Relaxed structures: In7P4As2Sb

One point defect at a time was put into In7P4As2Sb: In-on-P antisite (site 4 of 4); In vacancy (site 6 of 7). The perfect cell has 42 atoms. Its lattice was held, and the atoms relaxed.

A neutral In-on-P antisite (site 4 of 4) in In7P4As2Sb (Cm), 42-atom cell, spin-polarized, relaxed in r2SCAN:
42
Lattice="6.4198 -3.7065 0 6.4198 3.7065 0 -2.1399 1.2355 24.524" pbc="T T T"
In 6.426 -3.546 0.202
In 4.144 -0.086 0.202
In 8.7 -0.081 0.187
In 6.426 1.232 0.937
P 2.146 1.237 1.025
P 10.701 1.229 1.025
In 2.134 1.239 3.584
In 10.693 1.238 3.584
In 6.407 1.243 3.751
As 6.414 -1.262 4.528
As 2.16 -1.217 4.528
As 4.243 2.492 4.535
In 2.151 -1.225 7.163
In 6.416 -1.25 7.163
In 4.262 2.481 7.168
P 4.288 0.008 7.95
P 6.417 3.695 7.95
P 8.545 0.009 7.95
In 4.282 0.003 10.501
In 8.555 0.003 10.501
In 6.418 3.703 10.501
As 4.279 -2.469 11.387
As 2.138 1.236 11.387
As 6.419 1.236 11.397
In 4.28 -2.468 14.017
In 2.137 1.233 14.017
In 6.424 1.233 14.024
P 2.141 -1.235 14.813
P 6.42 -1.237 14.813
P 4.28 2.471 14.791
In 4.282 2.47 17.34
In 2.143 -1.236 17.37
In 6.422 -1.238 17.37
P 4.283 0.008 18.149
P 8.571 -0.007 18.146
P 6.414 3.7 18.149
In 4.283 0.031 20.687
In 8.598 -0.022 20.683
In 6.395 3.688 20.687
Sb 4.284 -2.437 21.891
Sb 2.113 1.215 21.891
Sb 6.46 1.212 21.881

A neutral In-on-P antisite (site 4 of 4) in In7P4As2Sb (Cm), 42-atom cell, spin-polarized, relaxed in PBEsol (doubtful):
42
Lattice="6.3876 -3.6879 -0.0002 6.3876 3.6879 -0.0001 -2.1297 1.2296 24.4326" pbc="T T T"
In 6.388 -3.534 0.193
In 4.125 -0.077 0.193
In 8.648 -0.076 0.19
P 2.13 1.23 1.027
In 6.388 1.229 0.972
P 10.645 1.228 1.027
In 4.258 -2.458 3.589
In 2.128 1.23 3.589
In 6.386 1.23 3.72
As 6.387 -1.256 4.528
As 2.151 -1.215 4.529
As 4.234 2.473 4.528
In 2.147 -1.219 7.151
In 6.387 -1.249 7.151
In 4.241 2.469 7.15
P 4.274 0.009 7.925
P 8.502 0.009 7.925
P 6.387 3.67 7.925
In 4.263 0.004 10.462
In 8.514 0.002 10.461
In 6.387 3.682 10.462
As 4.259 -2.457 11.345
As 2.128 1.228 11.345
As 6.389 1.228 11.36
In 4.259 -2.453 13.963
In 2.125 1.226 13.963
In 6.393 1.226 13.974
P 4.258 2.459 14.724
P 2.131 -1.229 14.755
P 6.388 -1.231 14.755
In 2.13 -1.229 17.297
In 6.387 -1.23 17.297
In 4.257 2.459 17.257
P 4.259 0.013 18.065
P 8.527 -0.006 18.064
P 6.377 3.681 18.065
In 8.563 -0.026 20.583
In 4.257 0.054 20.584
In 6.341 3.662 20.584
Sb 4.258 -2.406 21.811
Sb 2.083 1.203 21.811
Sb 6.433 1.203 21.807

A neutral In vacancy (site 6 of 7) in In7P4As2Sb (Cm), 42-atom cell, relaxed in r2SCAN:
41
Lattice="6.4198 -3.7065 0 6.4198 3.7065 0 -2.1399 1.2355 24.524" pbc="T T T"
In 0.004 0.004 0.324
In 4.279 -0.006 0.324
In 8.553 0.004 0.323
P 2.152 1.244 1.106
P 6.405 1.244 1.106
P 10.699 1.221 1.106
In 10.698 1.108 3.725
In 2.249 1.3 3.725
In 6.309 1.3 3.725
As 2.139 -1.235 4.479
As 6.419 -1.235 4.479
As 4.279 2.472 4.952
In 2.139 -1.234 7.136
In 6.418 -1.235 7.136
P 8.618 -0.033 7.803
P 4.279 0.071 7.801
P 6.358 3.672 7.801
In 4.281 0.012 10.325
In 8.573 -0.007 10.327
In 6.41 3.7 10.325
As 4.282 -2.473 11.306
As 2.142 1.235 11.306
As 6.42 1.235 11.305
In 4.281 -2.468 13.943
In 2.138 1.233 13.943
In 6.423 1.234 13.942
P 6.421 -1.235 14.782
P 4.28 2.471 14.776
P 8.56 2.47 14.782
In 6.422 -1.235 17.34
In 4.279 2.472 17.336
In 8.56 2.469 17.34
P 0 -0.001 18.171
P 4.28 0 18.171
P 8.561 -0.001 18.182
In 0 0 20.712
In 4.28 0 20.712
In 8.561 0 20.727
Sb 4.286 -2.469 21.967
Sb 2.141 1.229 21.967
Sb 6.415 1.238 21.967

A neutral In vacancy (site 6 of 7) in In7P4As2Sb (Cm), 42-atom cell, relaxed in PBEsol:
41
Lattice="6.3876 -3.6879 -0.0002 6.3876 3.6879 -0.0001 -2.1297 1.2296 24.4326" pbc="T T T"
In 0.009 0.006 0.351
In 4.258 -0.011 0.351
In 8.507 0.006 0.351
P 2.15 1.241 1.146
P 6.366 1.242 1.145
P 10.646 1.206 1.146
In 10.645 1.053 3.756
In 2.282 1.318 3.756
In 6.235 1.317 3.756
As 2.129 -1.229 4.468
As 6.387 -1.229 4.468
As 4.258 2.459 5.159
In 2.127 -1.228 7.116
In 6.385 -1.228 7.116
P 8.623 -0.061 7.711
P 4.256 0.128 7.708
P 6.276 3.626 7.708
In 4.259 0.021 10.234
In 8.536 -0.011 10.237
In 6.37 3.677 10.234
As 4.259 -2.452 11.225
As 2.124 1.225 11.225
As 6.393 1.226 11.225
In 4.259 -2.453 13.862
In 2.125 1.226 13.862
In 6.391 1.227 13.862
P 6.389 -1.228 14.708
P 4.257 2.459 14.697
P 8.517 2.457 14.708
In 6.391 -1.228 17.262
In 4.256 2.46 17.254
In 8.517 2.455 17.262
P 4.259 0.001 18.095
P 8.518 -0.001 18.113
P 6.387 3.687 18.095
In 4.259 0.001 20.629
In 6.387 3.687 20.629
In 8.518 -0.001 20.656
Sb 4.268 -2.453 21.907
Sb 2.129 1.218 21.907
Sb 6.38 1.234 21.907

A neutral In vacancy (site 6 of 7) in In7P4As2Sb (Cm), 42-atom cell, relaxed in r2SCAN+D3(BJ):
41
Lattice="6.3871 -3.6876 0 6.3871 3.6876 0 -2.129 1.2292 24.4279" pbc="T T T"
In 0.005 0.006 0.331
In 4.256 -0.007 0.331
In 8.507 0.005 0.331
P 2.143 1.24 1.113
P 6.369 1.24 1.114
P 10.643 1.212 1.113
In 10.642 1.089 3.722
In 2.249 1.302 3.722
In 6.264 1.3 3.724
As 2.127 -1.227 4.462
As 6.384 -1.229 4.462
As 4.255 2.46 4.994
In 2.128 -1.227 7.109
In 6.384 -1.23 7.109
P 8.598 -0.047 7.751
P 4.257 0.1 7.751
P 6.3 3.638 7.751
In 4.261 0.015 10.268
In 8.535 -0.011 10.27
In 6.375 3.678 10.268
As 4.261 -2.457 11.252
As 2.13 1.226 11.252
As 6.392 1.226 11.25
In 4.26 -2.455 13.879
In 2.127 1.226 13.879
In 6.392 1.226 13.879
P 6.389 -1.23 14.719
P 4.259 2.458 14.711
P 8.517 2.457 14.719
In 6.39 -1.228 17.268
In 4.257 2.459 17.262
In 8.517 2.455 17.268
P 0 -0.001 18.098
P 4.259 0 18.098
P 8.518 -0.001 18.112
In 0 0 20.629
In 4.258 0.001 20.629
In 8.517 -0.001 20.649
Sb 4.265 -2.455 21.891
Sb 2.129 1.221 21.891
Sb 6.381 1.233 21.891
